Relaxed structures: Pb5Se3Te2

One point defect at a time was put into Pb5Se3Te2: Pb-on-Se antisite (site 1 of 2); Pb vacancy (site 1 of 3); Pb vacancy (site 3 of 3). The perfect cell has 30 atoms. Its lattice was held, and the atoms relaxed.

Pb5Se3Te2 (Immm), relaxed in r2SCAN (our DFT code):
{"group": "Immm", "cell": {"a": 4.465, "b": 6.341, "c": 22.349}, "sites": [["Pb", "2a", 0, 0, 0], ["Pb", "4i", 0, 0, 0.209], ["Pb", "4i", 0, 0, 0.4022], ["Se", "2d", 0, 0.5, 0], ["Se", "4j", 0, 0.5, 0.1968], ["Te", "4j", 0, 0.5, 0.3962]]}

Pb5Se3Te2 (Immm), relaxed in LDA (CP2K):
{"group": "Immm", "cell": {"a": 4.343, "b": 6.161, "c": 21.716}, "sites": [["Pb", "2a", 0, 0, 0], ["Pb", "4i", 0, 0, 0.2093], ["Pb", "4i", 0, 0, 0.4024], ["Se", "2d", 0, 0.5, 0], ["Se", "4j", 0, 0.5, 0.196], ["Te", "4j", 0, 0.5, 0.3959]]}

A neutral Pb-on-Se antisite (site 1 of 2) in Pb5Se3Te2 (Immm), 30-atom cell, relaxed in r2SCAN (our DFT code):
30
Lattice="4.4654 6.341 0 8.9308 -6.341 0 -2.2327 -3.1705 -11.1744" pbc="T T T"
Pb 6.675 -9.44 -11.149
Pb 2.233 -3.17 -11.15
Pb 6.721 -3.242 -11.149
Pb 4.268 -6.343 -8.974
Pb 0.197 0.002 -8.974
Pb 4.465 0 -8.99
Te -0.012 -3.166 -8.902
Te 4.477 -3.175 -8.902
Te 8.931 -3.17 -8.877
Pb 6.698 -6.341 -6.876
Se 2.263 -0.052 -6.786
Se 6.668 0.052 -6.786
Pb 2.233 -3.17 -6.483
Pb 6.681 -3.186 -6.439
Pb 2.249 3.186 -6.439
Pb 0.055 -0.011 -4.642
Pb 4.465 0 -4.647
Pb 8.876 0.011 -4.642
Se 4.438 -3.151 -4.403
Se 8.931 -3.17 -4.38
Se 4.493 3.151 -4.403
Te 11.163 0 -2.361
Te 2.238 -0.001 -2.337
Te 6.693 0.001 -2.337
Pb 6.738 -3.186 -2.158
Pb 11.123 -3.155 -2.158
Pb 6.698 3.171 -2.178
Se 4.441 -3.165 -0.028
Se 8.931 -3.17 -0.037
Se 4.489 3.165 -0.028

A neutral Pb-on-Se antisite (site 1 of 2) in Pb5Se3Te2 (Immm), 30-atom cell, relaxed in PBEsol (our DFT code):
30
Lattice="4.4093 6.2561 0 8.8186 -6.2561 0 -2.2047 -3.128 -11.0247" pbc="T T T"
Pb 6.595 -9.341 -10.999
Se 6.614 -6.256 -11.022
Pb 6.633 -3.171 -10.999
Pb 2.205 -3.128 -11.016
Pb 4.266 -6.26 -8.925
Pb 0.144 0.004 -8.925
Pb 4.409 0 -8.866
Te 0 -3.125 -8.758
Te 4.409 -3.131 -8.758
Te 8.819 -3.128 -8.724
Pb 6.614 -6.256 -6.805
Se 2.236 -0.038 -6.686
Se 6.583 0.038 -6.686
Pb 2.205 -3.128 -6.402
Pb 6.592 -3.108 -6.359
Pb 2.227 3.108 -6.359
Pb 0.037 -0.023 -4.585
Pb 4.409 0 -4.606
Pb 8.782 0.023 -4.585
Se 4.392 -3.103 -4.307
Se 8.819 -3.128 -4.305
Se 4.426 3.103 -4.307
Te 2.194 0.001 -2.289
Te 6.624 -0.001 -2.289
Te 11.023 0 -2.31
Pb 6.64 -3.138 -2.157
Pb 10.997 -3.118 -2.157
Pb 6.614 3.128 -2.15
Se 4.436 3.129 -0.028
Se 8.792 3.127 -0.028

A neutral Pb-on-Se antisite (site 1 of 2) in Pb5Se3Te2 (Immm), 30-atom cell, relaxed in LDA (CP2K):
30
Lattice="4.3435 6.1611 0 8.6869 -6.1611 0 -2.1717 -3.0806 -10.8581" pbc="T T T"
Pb 2.172 -3.081 -10.854
Pb 6.501 -9.209 -10.832
Pb 6.53 -3.114 -10.832
Pb 4.244 -6.163 -8.761
Pb 0.1 0.002 -8.761
Pb 4.343 0 -8.731
Te 0.003 -3.081 -8.631
Te 4.341 -3.08 -8.631
Te 8.687 -3.081 -8.61
Pb 6.515 -6.161 -6.69
Se 2.196 -0.034 -6.595
Se 6.491 0.034 -6.595
Pb 2.172 -3.081 -6.296
Pb 6.488 -3.077 -6.253
Pb 2.199 3.077 -6.253
Pb 0.013 -0.017 -4.532
Pb 4.343 0 -4.542
Pb 8.674 0.017 -4.532
Se 4.328 -3.056 -4.249
Se 8.687 -3.081 -4.242
Se 4.359 3.056 -4.249
Te 2.166 -0.001 -2.269
Te 6.521 0.001 -2.269
Te 10.859 0 -2.281
Pb 6.539 -3.087 -2.112
Pb 10.834 -3.074 -2.112
Pb 6.515 3.081 -2.089
Se 8.687 -3.081 -0.015
Se 4.363 3.082 -0.025
Se 8.667 3.079 -0.025

A neutral Pb vacancy (site 1 of 3) in Pb5Se3Te2 (Immm), 30-atom cell, relaxed in r2SCAN (our DFT code):
29
Lattice="4.4654 6.341 0 8.9308 -6.341 0 -2.2327 -3.1705 -11.1744" pbc="T T T"
Se 6.696 -6.334 -11.154
Se 6.7 -0.007 -11.154
Pb 6.698 -3.171 -11.134
Pb 11.093 -3.198 -11.099
Pb 2.304 -3.143 -11.099
Se 2.233 0 -11.042
Pb 4.465 -6.341 -8.969
Pb 0.015 0.016 -9.009
Pb 4.451 -0.016 -9.009
Te 0 -3.17 -8.852
Te 4.524 -3.17 -8.827
Te 8.872 -3.171 -8.827
Se 6.672 -6.502 -6.772
Se 2.233 0 -6.763
Se 6.724 0.161 -6.772
Pb 2.258 -3.231 -6.508
Pb 11.138 -3.11 -6.508
Pb 8.931 0 -4.777
Pb 8.93 -6.285 -4.722
Pb 4.466 -0.056 -4.722
Se 4.465 3.17 -4.398
Se 4.41 -3.171 -4.331
Se 8.986 -3.17 -4.331
Pb 6.698 -3.17 -2.346
Pb 11.08 -3.183 -2.303
Te 2.233 0 -2.317
Te 6.701 -0.008 -2.295
Te 11.161 0.008 -2.295
Pb 6.782 3.183 -2.303

A neutral Pb vacancy (site 1 of 3) in Pb5Se3Te2 (Immm), 30-atom cell, relaxed in PBEsol (our DFT code):
29
Lattice="4.4093 6.2561 0 8.8186 -6.2561 0 -2.2047 -3.128 -11.0247" pbc="T T T"
Se 2.222 -6.259 -11.018
Se 6.596 -6.253 -11.018
Pb 6.614 -3.128 -10.997
Pb 10.945 -3.156 -10.949
Pb 2.283 -3.1 -10.949
Se 2.205 0 -10.946
Pb 8.818 -6.241 -8.875
Pb 4.41 -0.015 -8.875
Pb 4.409 -6.256 -8.849
Te 0 -3.128 -8.749
Te 4.49 -3.129 -8.685
Te 8.738 -3.127 -8.685
Se 6.611 -6.401 -6.709
Se 2.205 0 -6.704
Se 6.617 0.145 -6.709
Pb 2.224 -3.17 -6.408
Pb 11.004 -3.086 -6.408
Pb 8.814 -6.191 -4.656
Pb 4.414 -0.065 -4.656
Pb 8.819 0 -4.71
Se 4.35 -3.134 -4.276
Se 8.878 -3.122 -4.276
Se 4.409 3.128 -4.322
Pb 6.614 -3.128 -2.276
Te 2.205 0 -2.274
Te 6.622 -0.006 -2.292
Te 11.015 0.006 -2.292
Pb 10.967 -3.14 -2.233
Pb 6.67 3.14 -2.233

A neutral Pb vacancy (site 1 of 3) in Pb5Se3Te2 (Immm), 30-atom cell, relaxed in LDA (CP2K):
29
Lattice="4.3435 6.1611 0 8.6869 -6.1611 0 -2.1717 -3.0806 -10.8581" pbc="T T T"
Se 2.185 -6.163 -10.844
Se 6.501 -6.159 -10.844
Pb 2.269 -3.053 -10.768
Pb 6.515 -3.081 -10.847
Pb 10.762 -3.108 -10.768
Se 2.172 0 -10.781
Pb 0.018 0.015 -8.762
Pb 4.326 -0.015 -8.762
Pb 4.343 -6.161 -8.736
Te 0 -3.081 -8.611
Te 4.446 -3.08 -8.526
Te 8.585 -3.081 -8.526
Se 6.51 -6.294 -6.598
Se 2.172 0 -6.592
Se 6.52 0.133 -6.598
Pb 2.183 -3.142 -6.329
Pb 10.847 -3.019 -6.329
Pb 8.694 -6.114 -4.586
Pb 4.337 -0.047 -4.586
Pb 8.687 0 -4.642
Se 4.296 -3.083 -4.219
Se 8.734 -3.078 -4.219
Se 4.343 3.081 -4.25
Pb 6.515 -3.081 -2.242
Pb 10.781 -3.097 -2.226
Te 2.172 0 -2.215
Te 6.518 -0.005 -2.247
Te 10.856 0.005 -2.247
Pb 6.593 3.097 -2.226

A neutral Pb vacancy (site 3 of 3) in Pb5Se3Te2 (Immm), 30-atom cell, relaxed in r2SCAN (our DFT code):
{"group": "C2/m", "cell": {"a": 7.756, "b": 22.349, "c": 10.953, "beta": 90.22}, "sites": [["Pb", "4g", 0, 0.2093, 0], ["Pb", "4g", 0, 0.4067, 0], ["Pb", "4i", 0.1634, 0.5, 0.6741], ["Pb", "8j", 0.1625, 0.0979, 0.6656], ["Pb", "8j", 0.1786, 0.2946, 0.6722], ["Se", "2c", 0, 0, 0.5], ["Se", "4h", 0, 0.1934, 0.5], ["Se", "4i", 0.1471, 0.5, 0.1722], ["Se", "8j", 0.1677, 0.3037, 0.1674], ["Te", "4h", 0, 0.3968, 0.5], ["Te", "8j", 0.1629, 0.1031, 0.1617]]}

A neutral Pb vacancy (site 3 of 3) in Pb5Se3Te2 (Immm), 30-atom cell, relaxed in PBEsol (our DFT code):
{"group": "C2/m", "cell": {"a": 7.654, "b": 22.049, "c": 10.812, "beta": 90.18}, "sites": [["Pb", "4g", 0, 0.2098, 0], ["Pb", "4g", 0, 0.4058, 0], ["Pb", "4i", 0.1662, 0.5, 0.6725], ["Pb", "8j", 0.1642, 0.0971, 0.6675], ["Pb", "8j", 0.1776, 0.2939, 0.6712], ["Se", "2c", 0, 0, 0.5], ["Se", "4h", 0, 0.195, 0.5], ["Se", "4i", 0.15, 0.5, 0.174], ["Se", "8j", 0.1668, 0.3049, 0.1671], ["Te", "4h", 0, 0.3961, 0.5], ["Te", "8j", 0.1615, 0.1025, 0.1598]]}

A neutral Pb vacancy (site 3 of 3) in Pb5Se3Te2 (Immm), 30-atom cell, relaxed in LDA (CP2K):
{"group": "C2/m", "cell": {"a": 7.538, "b": 21.716, "c": 10.65, "beta": 90.16}, "sites": [["Pb", "4g", 0, 0.2102, 0], ["Pb", "4g", 0, 0.4059, 0], ["Pb", "4i", 0.1632, 0.5, 0.6729], ["Pb", "8j", 0.1632, 0.0975, 0.6659], ["Pb", "8j", 0.1785, 0.2947, 0.6725], ["Se", "2c", 0, 0, 0.5], ["Se", "4h", 0, 0.1947, 0.5], ["Se", "4i", 0.1505, 0.5, 0.1731], ["Se", "8j", 0.167, 0.3049, 0.1674], ["Te", "4h", 0, 0.3959, 0.5], ["Te", "8j", 0.1607, 0.1023, 0.1593]]}
